Relaxed structures: PbTiO3

Hydrostatic pressure was applied to PbTiO3. The atoms and the lattice relaxed at each pressure.

PbTiO3 (Pm-3m), at 4 GPa, relaxed in PBE (Quantum ESPRESSO):
{"group": "Pm-3m", "cell": {"a": 3.938}, "sites": [["O", "3c", 0, 0.5, 0.5], ["Pb", "1a", 0, 0, 0], ["Ti", "1b", 0.5, 0.5, 0.5]]}

PbTiO3 (Pm-3m), at 8 GPa, relaxed in PBE (Quantum ESPRESSO):
{"group": "Pm-3m", "cell": {"a": 3.912}, "sites": [["O", "3c", 0, 0.5, 0.5], ["Pb", "1a", 0, 0, 0], ["Ti", "1b", 0.5, 0.5, 0.5]]}

PbTiO3 (Pm-3m), at 16 GPa, relaxed in PBE (Quantum ESPRESSO):
{"group": "Pm-3m", "cell": {"a": 3.865}, "sites": [["O", "3c", 0, 0.5, 0.5], ["Pb", "1a", 0, 0, 0], ["Ti", "1b", 0.5, 0.5, 0.5]]}
